Relaxed structures: TiO2

Biaxial strain was applied to TiO2 in the (001) plane. Positive strain is tensile. The atoms and the rest of the lattice relaxed, so that the only stress is the imposed one.

TiO2 (P42/mnm), -1.5% biaxial strain in the (001) plane, relaxed in PBEsol (our DFT code):
{"group": "P4_2/mnm", "cell": {"a": 4.522, "c": 2.97}, "sites": [["O", "4f", 0.196, 0.804, 0.5], ["Ti", "2a", 0, 0, 0]]}

TiO2 (P42/mnm), -1.5% biaxial strain in the (001) plane, relaxed in r2SCAN (our DFT code):
{"group": "P4_2/mnm", "cell": {"a": 4.528, "c": 2.984}, "sites": [["O", "4f", 0.1959, 0.8041, 0.5], ["Ti", "2a", 0, 0, 0]]}

TiO2 (P42/mnm), -0.75% biaxial strain in the (001) plane, relaxed in PBEsol (our DFT code):
{"group": "P4_2/mnm", "cell": {"a": 4.557, "c": 2.954}, "sites": [["O", "4f", 0.1958, 0.8042, 0.5], ["Ti", "2a", 0, 0, 0]]}

TiO2 (P42/mnm), -0.75% biaxial strain in the (001) plane, relaxed in r2SCAN (our DFT code):
{"group": "P4_2/mnm", "cell": {"a": 4.562, "c": 2.968}, "sites": [["O", "4f", 0.1957, 0.8043, 0.5], ["Ti", "2a", 0, 0, 0]]}

TiO2 (P42/mnm), +0.75% biaxial strain in the (001) plane, relaxed in PBEsol (our DFT code):
{"group": "P4_2/mnm", "cell": {"a": 4.626, "c": 2.925}, "sites": [["O", "4f", 0.1952, 0.8048, 0.5], ["Ti", "2a", 0, 0, 0]]}

TiO2 (P42/mnm), +0.75% biaxial strain in the (001) plane, relaxed in r2SCAN (our DFT code):
{"group": "P4_2/mnm", "cell": {"a": 4.631, "c": 2.94}, "sites": [["O", "4f", 0.195, 0.805, 0.5], ["Ti", "2a", 0, 0, 0]]}

TiO2 (P42/mnm), +1.5% biaxial strain in the (001) plane, relaxed in PBEsol (our DFT code):
{"group": "P4_2/mnm", "cell": {"a": 4.66, "c": 2.912}, "sites": [["O", "4f", 0.1947, 0.8053, 0.5], ["Ti", "2a", 0, 0, 0]]}

TiO2 (P42/mnm), +1.5% biaxial strain in the (001) plane, relaxed in LDA (VASP):
{"group": "P4_2/mnm", "cell": {"a": 4.623, "c": 2.896}, "sites": [["O", "4f", 0.1955, 0.8045, 0.5], ["Ti", "2a", 0, 0, 0]]}

TiO2 (P42/mnm), +1.5% biaxial strain in the (001) plane, relaxed in r2SCAN (our DFT code):
{"group": "P4_2/mnm", "cell": {"a": 4.666, "c": 2.927}, "sites": [["O", "4f", 0.1945, 0.8055, 0.5], ["Ti", "2a", 0, 0, 0]]}

TiO2 (P42/mnm), +1.5% biaxial strain in the (001) plane, other dimensions held, relaxed in PBEsol (our DFT code):
{"group": "P4_2/mnm", "cell": {"a": 4.66, "c": 2.939}, "sites": [["O", "4f", 0.1943, 0.8057, 0.5], ["Ti", "2a", 0, 0, 0]]}

TiO2 (P42/mnm), +1.5% biaxial strain in the (001) plane, other dimensions held, relaxed in r2SCAN (our DFT code):
{"group": "P4_2/mnm", "cell": {"a": 4.666, "c": 2.954}, "sites": [["O", "4f", 0.1941, 0.8059, 0.5], ["Ti", "2a", 0, 0, 0]]}
